Relaxed structures: Sr2CaI6

One point defect at a time was put into a sheet of Sr2CaI6: Ca vacancy; I vacancy (next to 3 Sr); Sr vacancy. The perfect cell has 45 atoms. Its lattice was held, and the atoms relaxed.

A sheet of Sr2CaI6, relaxed in HSE06:
45
Lattice="9.856 13.9077 0 -14.3039 9.2717 0 0 0 16.6909" pbc="T T F"
I -8.034 5.668 6.545
I -8.923 10.304 6.545
I 3.601 10.304 6.545
I -9.813 14.94 6.545
I 2.712 14.94 6.545
I 0.782 2.553 6.612
I -3.452 4.144 6.577
I -0.108 7.189 6.612
I -4.342 8.78 6.577
I -0.997 11.825 6.612
I -5.231 13.416 6.577
I 7.293 13.416 6.577
I -1.887 16.461 6.612
I -6.121 18.052 6.577
I -2.776 21.097 6.612
Ca 0 0 8.345
Ca -0.89 4.636 8.345
Sr -9.879 7.718 8.338
Sr 2.646 7.718 8.338
Ca -1.779 9.272 8.345
Sr -10.769 12.353 8.338
Sr 1.756 12.353 8.338
Ca -2.669 13.908 8.345
Sr 0.867 16.989 8.338
Ca -3.558 18.544 8.345
Sr -5.314 6.19 8.353
Sr -6.204 10.826 8.353
Sr 6.321 10.826 8.353
Sr -7.094 15.462 8.353
Sr 5.431 15.462 8.353
I -1.672 2.083 10.078
I 1.673 5.128 10.114
I -2.561 6.718 10.078
I -7.16 8.239 10.146
I 5.365 8.239 10.146
I -11.741 9.763 10.114
I 0.783 9.764 10.114
I -3.451 11.354 10.078
I -8.049 12.875 10.146
I 4.475 12.875 10.146
I -0.106 14.399 10.114
I -4.34 15.99 10.078
I 3.586 17.511 10.146
I -0.996 19.035 10.114
I -5.23 20.626 10.078

A sheet of Sr2CaI6, relaxed in PBEsol:
45
Lattice="9.6424 13.5988 0 -13.9911 9.0638 0 0 0 16.6909" pbc="T T F"
I -7.859 5.541 6.534
I -8.729 10.074 6.534
I 3.523 10.075 6.534
I -9.598 14.606 6.534
I 2.653 14.607 6.534
I 0.762 2.496 6.606
I -3.37 4.053 6.561
I -0.108 7.028 6.606
I -4.24 8.585 6.561
I -0.977 11.561 6.606
I -5.11 13.118 6.561
I 7.142 13.119 6.561
I -1.847 16.094 6.606
I -5.98 17.65 6.561
I -2.717 20.626 6.606
Ca 0 0 8.345
Ca -0.87 4.533 8.345
Sr -5.197 6.052 8.348
Sr -9.663 7.545 8.343
Sr 2.588 7.546 8.343
Ca -1.739 9.065 8.345
Sr -6.067 10.584 8.348
Sr 6.184 10.586 8.348
Sr -10.533 12.077 8.343
Sr 1.718 12.078 8.343
Ca -2.609 13.598 8.345
Sr -6.937 15.117 8.348
Sr 5.315 15.118 8.348
Sr 0.849 16.611 8.343
Ca -3.479 18.13 8.345
I -1.632 2.037 10.085
I 1.631 5.012 10.13
I -2.502 6.569 10.085
I -11.491 9.544 10.13
I 0.761 9.545 10.13
I -3.371 11.102 10.085
I -0.109 14.077 10.13
I -4.241 15.634 10.085
I -0.978 18.61 10.13
I -5.111 20.167 10.085
I -7.002 8.055 10.157
I 5.25 8.056 10.157
I -7.872 12.588 10.157
I 4.38 12.589 10.157
I 3.51 17.122 10.157

A sheet of Sr2CaI6, relaxed in r2SCAN:
45
Lattice="9.8145 13.8441 0 -14.2418 9.228 0 0 0 16.6909" pbc="T T F"
I -7.998 5.642 6.524
I -8.884 10.256 6.524
I 3.587 10.257 6.524
I -9.769 14.871 6.524
I 2.702 14.871 6.524
I 0.778 2.542 6.598
I -3.436 4.125 6.56
I -0.107 7.156 6.598
I -4.321 8.739 6.56
I -0.993 11.77 6.598
I -5.207 13.354 6.56
I 7.264 13.355 6.56
I -1.878 16.385 6.598
I -6.092 17.968 6.56
I -2.763 20.999 6.598
Ca 0 0 8.345
Ca -0.885 4.614 8.345
Sr -9.834 7.682 8.339
Sr 2.636 7.682 8.339
Ca -1.771 9.229 8.345
Sr -10.72 12.296 8.339
Sr 1.751 12.297 8.339
Ca -2.656 13.843 8.345
Sr 0.866 16.911 8.339
Ca -3.542 18.458 8.345
Sr -5.293 6.161 8.352
Sr -6.178 10.775 8.352
Sr 6.293 10.776 8.352
Sr -7.064 15.39 8.352
Sr 5.407 15.391 8.352
I -1.664 2.073 10.093
I 1.665 5.104 10.131
I -2.549 6.687 10.093
I -11.692 9.717 10.131
I 0.779 9.718 10.131
I -3.435 11.302 10.093
I -0.106 14.333 10.131
I -4.32 15.916 10.093
I -0.992 18.947 10.131
I -5.206 20.531 10.093
I -7.129 8.201 10.167
I 5.342 8.202 10.167
I -8.014 12.815 10.167
I 4.456 12.816 10.167
I 3.571 17.43 10.167

A neutral Ca vacancy in a sheet of Sr2CaI6, 45-atom cell, spin-polarized, relaxed in HSE06:
44
Lattice="9.856 13.9077 0 -14.3039 9.2717 0 0 0 16.6909" pbc="T T F"
I 7.064 13.372 5.954
I 3.538 10.225 6.348
I 2.623 14.99 6.348
I -3.406 4.391 6.448
I -5.986 17.84 6.448
I -0.079 7.344 6.575
I -4.413 8.861 6.634
I -1.001 11.824 6.551
I -5.267 13.315 6.634
I -1.803 16.328 6.575
I -8.24 5.82 6.746
I -9.948 14.723 6.746
I -9.135 10.264 6.907
I 0.561 2.463 7.089
I -3.015 21.099 7.089
Sr 6.422 10.892 7.832
Sr 5.549 15.438 7.832
Sr 1.839 12.369 8.176
Ca -0.95 4.95 8.345
Sr -5.376 6.226 8.338
Ca -1.795 9.356 8.345
Ca -2.653 13.823 8.345
Sr -7.138 15.405 8.338
Ca -3.498 18.229 8.345
Sr 2.69 7.774 8.353
Sr 0.929 16.953 8.353
Sr -6.286 10.81 8.515
Sr -9.997 7.741 8.859
Sr -10.87 12.288 8.859
I -1.433 2.08 9.602
I -5.009 20.717 9.602
I 4.687 12.916 9.784
I 5.5 8.456 9.944
I 3.792 17.36 9.944
I -2.645 6.852 10.115
I 0.819 9.865 10.057
I -3.447 11.355 10.14
I -0.035 14.319 10.057
I -4.369 15.836 10.115
I 1.539 5.339 10.243
I -1.042 18.789 10.243
I -7.071 8.189 10.343
I -7.985 12.955 10.343
I -11.512 9.807 10.737

A neutral Ca vacancy in a sheet of Sr2CaI6, 45-atom cell, spin-polarized, relaxed in PBEsol:
44
Lattice="9.6424 13.5988 0 -13.9911 9.0638 0 0 0 16.6909" pbc="T T F"
I 6.973 13.087 5.937
I -3.309 4.305 6.413
I 3.434 9.991 6.351
I 2.539 14.653 6.351
I -5.829 17.438 6.413
I -0.063 7.175 6.582
I -4.298 8.668 6.599
I -0.968 11.563 6.558
I -5.133 13.02 6.599
I -1.752 15.974 6.582
I -8.095 5.699 6.75
I -9.759 14.372 6.75
I -8.971 10.027 6.916
I 0.592 2.374 7.104
I -2.92 20.676 7.104
Sr 6.286 10.647 7.796
Sr 5.432 15.099 7.796
Sr 1.8 12.094 8.212
Ca -0.924 4.817 8.345
Sr -5.258 6.087 8.306
Ca -1.754 9.141 8.345
Ca -2.595 13.521 8.345
Sr -6.981 15.062 8.306
Ca -3.424 17.845 8.345
Sr 2.632 7.601 8.385
Sr 0.91 16.576 8.385
Sr -6.149 10.569 8.479
Sr -9.781 7.564 8.894
Sr -10.635 12.016 8.894
I -1.429 1.987 9.587
I -4.941 20.288 9.587
I 4.623 12.636 9.775
I 5.41 8.291 9.941
I 3.746 16.963 9.941
I -2.597 6.689 10.108
I 0.785 9.643 10.092
I -3.38 11.1 10.133
I -0.05 13.995 10.092
I -4.285 15.488 10.108
I 1.481 5.224 10.278
I -6.888 8.01 10.34
I -7.782 12.672 10.34
I -1.039 18.357 10.278
I -11.321 9.576 10.754

A neutral Ca vacancy in a sheet of Sr2CaI6, 45-atom cell, spin-polarized, relaxed in r2SCAN:
44
Lattice="9.8145 13.8441 0 -14.2418 9.228 0 0 0 16.6909" pbc="T T F"
I 7.061 13.316 5.963
I 3.521 10.176 6.337
I 2.611 14.922 6.337
I -3.389 4.362 6.43
I -5.961 17.765 6.43
I -0.996 11.77 6.542
I -0.076 7.299 6.567
I -4.387 8.818 6.611
I -5.239 13.257 6.611
I -1.796 16.263 6.567
I -8.206 5.789 6.717
I -9.907 14.657 6.717
I -9.092 10.216 6.874
I 0.575 2.437 7.068
I -2.991 21.021 7.068
Sr 6.392 10.842 7.845
Sr 5.524 15.366 7.845
Sr 1.83 12.312 8.186
Ca -0.942 4.91 8.345
Sr -5.353 6.194 8.331
Ca -1.786 9.307 8.345
Ca -2.641 13.765 8.345
Sr -7.107 15.336 8.331
Ca -3.485 18.162 8.345
Sr 2.68 7.736 8.36
Sr 0.926 16.878 8.36
Sr -6.257 10.76 8.505
Sr -9.951 7.706 8.845
Sr -10.819 12.23 8.845
I -1.436 2.051 9.623
I -5.002 20.635 9.623
I 4.664 12.856 9.817
I 5.48 8.415 9.974
I 3.778 17.283 9.974
I -2.631 6.809 10.124
I 0.811 9.815 10.08
I -3.432 11.302 10.149
I -0.04 14.254 10.08
I -4.351 15.773 10.124
I 1.534 5.307 10.261
I -1.038 18.71 10.261
I -7.038 8.15 10.354
I -7.949 12.896 10.354
I -11.489 9.756 10.728

A neutral I vacancy (next to 3 Sr) in a sheet of Sr2CaI6, 45-atom cell, spin-polarized, relaxed in HSE06:
44
Lattice="9.856 13.9077 0 -14.3039 9.2717 0 0 0 16.6909" pbc="T T F"
I -8.965 10.223 6.429
I -5.154 13.431 6.438
I -9.881 15 6.429
I 0.8 2.557 6.623
I -3.454 4.155 6.643
I -8.012 5.656 6.58
I -0.132 7.197 6.633
I -4.367 8.797 6.587
I 3.617 10.324 6.58
I -0.974 11.816 6.624
I 7.295 13.405 6.643
I 2.732 14.944 6.597
I -1.869 16.478 6.624
I -6.138 18.027 6.587
I -2.796 21.081 6.633
Sr -6.29 10.926 8.235
Sr -10.661 12.374 8.232
Sr -7.137 15.337 8.235
Sr -9.888 7.704 8.331
Sr 2.632 7.726 8.331
Ca -2.671 13.907 8.312
Ca -0.862 4.635 8.37
Sr -5.315 6.228 8.404
Ca -14.278 9.283 8.37
Ca -1.811 9.288 8.36
Sr 6.334 10.79 8.404
Sr 1.762 12.356 8.377
Sr 5.445 15.465 8.416
Sr 0.873 16.989 8.377
Ca -3.581 18.517 8.36
I -3.548 11.386 10.034
I -4.419 15.925 10.034
I -1.637 2.089 10.116
I 1.763 5.092 10.084
I -2.543 6.73 10.108
I 5.389 8.118 10.116
I -7.182 8.361 10.116
I -11.671 9.83 10.084
I 0.765 9.759 10.128
I -0.133 14.394 10.127
I -1.014 19.033 10.128
I -5.209 20.622 10.108
I 4.485 12.855 10.191
I 3.587 17.533 10.191

A neutral I vacancy (next to 3 Sr) in a sheet of Sr2CaI6, 45-atom cell, spin-polarized, relaxed in PBEsol:
44
Lattice="9.6424 13.5988 0 -13.9911 9.0638 0 0 0 16.6909" pbc="T T F"
I -8.771 9.989 6.428
I -5.033 13.133 6.432
I -9.669 14.669 6.428
I 0.787 2.501 6.618
I -3.375 4.065 6.624
I -7.834 5.531 6.567
I -0.133 7.038 6.624
I -4.269 8.603 6.575
I 3.542 10.094 6.567
I -0.954 11.551 6.613
I 7.142 13.106 6.624
I 2.675 14.612 6.579
I -1.829 16.111 6.613
I -6 17.623 6.575
I -2.737 20.608 6.624
Sr -6.149 10.679 8.241
Sr -6.978 14.999 8.241
Sr -9.674 7.528 8.338
Sr 2.572 7.558 8.338
Sr -10.429 12.097 8.25
Ca -2.608 13.598 8.311
Ca -0.843 4.532 8.367
Sr -5.198 6.089 8.402
Ca -13.967 9.075 8.367
Ca -1.77 9.081 8.358
Sr 6.198 10.551 8.402
Sr 1.724 12.082 8.375
Sr 5.328 15.121 8.408
Sr 0.855 16.61 8.375
Ca -3.501 18.104 8.358
I -3.463 11.13 10.041
I -4.316 15.573 10.041
I -1.599 2.043 10.119
I 1.714 4.978 10.102
I -2.479 6.578 10.112
I 5.273 7.938 10.13
I -7.024 8.174 10.13
I 0.741 9.544 10.143
I -11.426 9.607 10.102
I -0.134 14.073 10.139
I -0.997 18.603 10.143
I -5.087 20.167 10.112
I 4.387 12.571 10.199
I 3.51 17.141 10.199

A neutral I vacancy (next to 3 Sr) in a sheet of Sr2CaI6, 45-atom cell, spin-polarized, relaxed in r2SCAN:
44
Lattice="9.8145 13.8441 0 -14.2418 9.228 0 0 0 16.6909" pbc="T T F"
I -8.925 10.18 6.414
I -5.13 13.369 6.427
I -9.835 14.926 6.414
I 0.803 2.546 6.612
I -3.438 4.132 6.624
I -7.977 5.625 6.556
I -0.134 7.163 6.613
I -4.351 8.762 6.572
I 3.6 10.28 6.556
I -0.967 11.763 6.609
I 7.264 13.348 6.624
I 2.722 14.875 6.58
I -1.857 16.401 6.609
I -6.112 17.937 6.572
I -2.785 20.982 6.613
Sr -6.266 10.878 8.246
Sr -10.61 12.317 8.248
Sr -7.107 15.262 8.246
Sr -9.844 7.667 8.324
Sr 2.622 7.692 8.324
Ca -2.655 13.843 8.311
Ca -0.858 4.613 8.367
Sr -5.294 6.198 8.399
Ca -14.217 9.239 8.367
Ca -1.802 9.244 8.356
Sr 6.306 10.741 8.399
Sr 1.757 12.3 8.381
Sr 5.421 15.393 8.421
Sr 0.872 16.911 8.381
Ca -3.565 18.432 8.356
I -1.627 2.08 10.131
I 1.748 5.075 10.102
I -2.531 6.698 10.118
I 5.362 8.087 10.136
I -7.153 8.315 10.136
I 0.761 9.711 10.144
I -11.625 9.775 10.102
I -3.524 11.332 10.05
I -0.134 14.327 10.148
I -4.392 15.855 10.05
I -1.012 18.947 10.144
I -5.185 20.527 10.118
I 4.468 12.793 10.214
I 3.573 17.456 10.214

A neutral Sr vacancy in a sheet of Sr2CaI6, 45-atom cell, spin-polarized, relaxed in HSE06:
44
Lattice="9.856 13.9077 0 -14.3039 9.2717 0 0 0 16.6909" pbc="T T F"
I -0.889 11.846 6.438
I -0.016 7.098 6.516
I 3.641 10.258 6.505
I 2.732 14.998 6.505
I -1.835 16.58 6.516
I -3.494 4.227 6.601
I -8.119 5.785 6.609
I -4.333 8.928 6.556
I -5.168 13.281 6.556
I 7.291 13.415 6.615
I -9.849 14.8 6.609
I -6.129 17.959 6.601
I 0.82 2.532 6.713
I -2.749 21.131 6.713
I -8.489 10.388 7.363
Ca -1.701 9.238 8.099
Ca -2.609 13.968 8.099
Sr 1.799 12.362 8.235
Sr -5.356 6.382 8.343
Sr 2.675 7.695 8.329
Sr 6.33 10.775 8.346
Sr -7.061 15.268 8.343
Sr 5.421 15.513 8.346
Sr 0.886 17.021 8.329
Ca -0.921 4.658 8.351
Ca 9.814 13.9 8.424
Ca -3.579 18.511 8.351
Sr -9.938 7.673 8.599
Sr -10.84 12.373 8.599
I -3.813 11.285 9.383
I -2.544 6.833 10.006
I 0.743 9.795 9.997
I -0.132 14.355 9.997
I -4.281 15.89 10.006
I -1.713 2.121 10.106
I 5.409 8.151 10.109
I 4.473 12.875 10.095
I 3.594 17.609 10.109
I -5.254 20.575 10.106
I 1.575 5.223 10.204
I -7.211 8.349 10.193
I -8.057 12.754 10.193
I -1.051 18.91 10.204
I -11.86 9.741 10.285

A neutral Sr vacancy in a sheet of Sr2CaI6, 45-atom cell, spin-polarized, relaxed in PBEsol:
44
Lattice="9.6424 13.5988 0 -13.9911 9.0638 0 0 0 16.6909" pbc="T T F"
I -0.873 11.581 6.437
I -0.028 6.95 6.522
I -4.256 8.714 6.529
I 3.563 10.028 6.507
I -5.077 12.993 6.529
I 2.673 14.666 6.507
I -1.803 16.196 6.522
I -3.403 4.116 6.58
I -7.942 5.64 6.586
I 7.134 13.118 6.61
I -9.639 14.483 6.586
I -5.987 17.579 6.58
I 0.798 2.476 6.698
I -2.691 20.658 6.698
I -8.236 10.168 7.378
Ca -1.683 9.047 8.121
Ca -2.563 13.635 8.121
Sr -5.232 6.21 8.323
Sr 2.607 7.526 8.341
Sr 1.756 12.085 8.25
Sr -6.911 14.957 8.323
Sr 0.859 16.637 8.341
Ca -0.895 4.555 8.351
Sr 6.192 10.54 8.359
Ca 9.606 13.592 8.423
Sr 5.305 15.164 8.359
Ca -3.494 18.1 8.351
Sr -9.706 7.517 8.566
Sr -10.583 12.087 8.566
I -3.785 11.022 9.357
I -2.493 6.675 10.011
I 0.714 9.578 10.026
I -0.14 14.029 10.026
I -4.193 15.539 10.011
I -1.664 2.076 10.116
I 5.289 7.966 10.129
I 4.372 12.588 10.122
I 3.514 17.22 10.129
I -5.126 20.119 10.116
I 1.549 5.09 10.207
I -7.017 8.141 10.199
I -7.853 12.502 10.199
I -1.025 18.507 10.207
I -11.591 9.524 10.283

A neutral Sr vacancy in a sheet of Sr2CaI6, 45-atom cell, spin-polarized, relaxed in r2SCAN:
44
Lattice="9.8145 13.8441 0 -14.2418 9.228 0 0 0 16.6909" pbc="T T F"
I -0.897 11.789 6.429
I -0.03 7.078 6.513
I -4.32 8.855 6.528
I 3.623 10.212 6.489
I -5.163 13.247 6.528
I 2.719 14.926 6.489
I -1.835 16.486 6.513
I -3.466 4.189 6.577
I -8.077 5.741 6.579
I 7.267 13.355 6.601
I -9.806 14.749 6.579
I -6.096 17.898 6.577
I 0.818 2.519 6.694
I -2.735 21.035 6.694
I -8.447 10.34 7.295
Ca -1.712 9.203 8.12
Ca -2.611 13.889 8.12
Sr 1.784 12.303 8.239
Sr -5.327 6.316 8.334
Sr 2.656 7.663 8.333
Sr -7.038 15.233 8.334
Sr 0.877 16.936 8.333
Ca -0.91 4.634 8.352
Sr 6.299 10.733 8.351
Ca 9.781 13.838 8.427
Sr 5.397 15.433 8.351
Ca -3.557 18.43 8.352
Sr -9.877 7.649 8.573
Sr -10.772 12.31 8.573
I -3.796 11.232 9.433
I -2.537 6.786 10.023
I 0.733 9.752 10.025
I -0.137 14.285 10.025
I -4.272 15.829 10.023
I -1.701 2.11 10.123
I 5.376 8.126 10.138
I 4.446 12.814 10.123
I 3.574 17.514 10.138
I -5.227 20.483 10.123
I 1.582 5.185 10.212
I -7.154 8.277 10.217
I -8.009 12.735 10.217
I -1.038 18.841 10.212
I -11.791 9.698 10.293
